Relaxed structures: MoC

In MoC, one C atom in 18 was replaced by Si or P. All runs used one cell of 36 atoms, in which the atoms and the lattice relaxed.

Si substituting for C in MoC (P-6m2), 1 in 18, relaxed in r2SCAN:
{"group": "R3m", "cell": {"a": 8.807, "c": 17.062}, "sites": [["C", "3a", 0, 0, 0.029], ["C", "3a", 0, 0, 0.1944], ["C", "3a", 0, 0, 0.36], ["C", "3a", 0, 0, 0.5276], ["C", "3a", 0, 0, 0.6943], ["C", "18c", 0.0023, 0.3352, 0.1944], ["C", "18c", 0.0029, 0.335, 0.0277], ["Mo", "9b", 0.2156, 0.4311, 0.441], ["Mo", "9b", 0.2159, 0.4318, 0.6147], ["Mo", "9b", 0.2215, 0.1107, 0.4445], ["Mo", "9b", 0.222, 0.111, 0.1119], ["Mo", "9b", 0.2221, 0.111, 0.6105], ["Mo", "9b", 0.2221, 0.4443, 0.9444], ["Si", "3a", 0, 0, 0.8611]]}

Si substituting for C in MoC (P-6m2), 1 in 18, relaxed in PBEsol:
{"group": "R3m", "cell": {"a": 8.743, "c": 17.001}, "sites": [["C", "3a", 0, 0, 0.0287], ["C", "3a", 0, 0, 0.1944], ["C", "3a", 0, 0, 0.3601], ["C", "3a", 0, 0, 0.5276], ["C", "3a", 0, 0, 0.6945], ["C", "18c", 0.002, 0.335, 0.1944], ["C", "18c", 0.0032, 0.3351, 0.0277], ["Mo", "9b", 0.2155, 0.4311, 0.4409], ["Mo", "9b", 0.2159, 0.4317, 0.6148], ["Mo", "9b", 0.2214, 0.1107, 0.4445], ["Mo", "9b", 0.2221, 0.4442, 0.9443], ["Mo", "9b", 0.2221, 0.1111, 0.6105], ["Mo", "9b", 0.2222, 0.1111, 0.1119], ["Si", "3a", 0, 0, 0.8611]]}

Si substituting for C in MoC (P-6m2), 1 in 18, relaxed in HSE06:
{"group": "R3m", "cell": {"a": 8.736, "c": 16.977}, "sites": [["C", "3a", 0, 0, 0.0277], ["C", "3a", 0, 0, 0.3622], ["C", "3a", 0, 0, 0.5278], ["C", "3a", 0, 0, 0.6933], ["C", "3a", 0, 0, 0.8609], ["C", "18c", 0, 0.3313, 0.8611], ["C", "18c", 0.003, 0.3351, 0.3611], ["Mo", "9b", 0.2157, 0.4314, 0.7743], ["Mo", "9b", 0.216, 0.432, 0.9481], ["Mo", "9b", 0.2216, 0.1108, 0.7779], ["Mo", "9b", 0.222, 0.444, 0.2776], ["Mo", "9b", 0.2221, 0.1111, 0.9438], ["Mo", "9b", 0.2222, 0.1111, 0.4452], ["Si", "3a", 0, 0, 0.1945]]}

P substituting for C in MoC (P-6m2), 1 in 18, relaxed in r2SCAN:
{"group": "R3m", "cell": {"a": 8.797, "c": 17.04}, "sites": [["C", "3a", 0, 0, 0.029], ["C", "3a", 0, 0, 0.1944], ["C", "3a", 0, 0, 0.3601], ["C", "3a", 0, 0, 0.5276], ["C", "3a", 0, 0, 0.6942], ["C", "18c", 0.0023, 0.3349, 0.0277], ["C", "18c", 0.0025, 0.335, 0.1944], ["Mo", "9b", 0.2167, 0.4335, 0.4415], ["Mo", "9b", 0.2169, 0.4337, 0.6141], ["Mo", "9b", 0.2217, 0.1108, 0.4445], ["Mo", "9b", 0.2221, 0.1111, 0.6106], ["Mo", "9b", 0.2222, 0.4443, 0.9444], ["Mo", "9b", 0.2222, 0.4444, 0.7784], ["P", "3a", 0, 0, 0.8613]]}

P substituting for C in MoC (P-6m2), 1 in 18, relaxed in PBEsol:
{"group": "R3m", "cell": {"a": 8.736, "c": 16.968}, "sites": [["C", "3a", 0, 0, 0.0287], ["C", "3a", 0, 0, 0.1943], ["C", "3a", 0, 0, 0.3602], ["C", "3a", 0, 0, 0.5276], ["C", "3a", 0, 0, 0.6943], ["C", "18c", 0.0022, 0.3348, 0.1944], ["C", "18c", 0.0026, 0.335, 0.0277], ["Mo", "9b", 0.2167, 0.4334, 0.4414], ["Mo", "9b", 0.2169, 0.4337, 0.6142], ["Mo", "9b", 0.2216, 0.1108, 0.4445], ["Mo", "9b", 0.2221, 0.4443, 0.9443], ["Mo", "9b", 0.2221, 0.1111, 0.6106], ["Mo", "9b", 0.2222, 0.4443, 0.7783], ["P", "3a", 0, 0, 0.8613]]}

P substituting for C in MoC (P-6m2), 1 in 18, relaxed in HSE06:
{"group": "R3m", "cell": {"a": 8.727, "c": 16.949}, "sites": [["C", "3a", 0, 0, 0.0277], ["C", "3a", 0, 0, 0.3622], ["C", "3a", 0, 0, 0.5277], ["C", "3a", 0, 0, 0.6935], ["C", "3a", 0, 0, 0.8609], ["C", "18c", 0.0024, 0.3352, 0.5278], ["C", "18c", 0.0024, 0.3349, 0.3611], ["Mo", "9b", 0.2168, 0.4335, 0.7748], ["Mo", "9b", 0.2169, 0.4338, 0.9475], ["Mo", "9b", 0.2217, 0.1109, 0.7778], ["Mo", "9b", 0.2221, 0.4442, 0.2776], ["Mo", "9b", 0.2221, 0.1111, 0.9439], ["Mo", "9b", 0.2221, 0.4443, 0.1117], ["P", "3a", 0, 0, 0.1946]]}
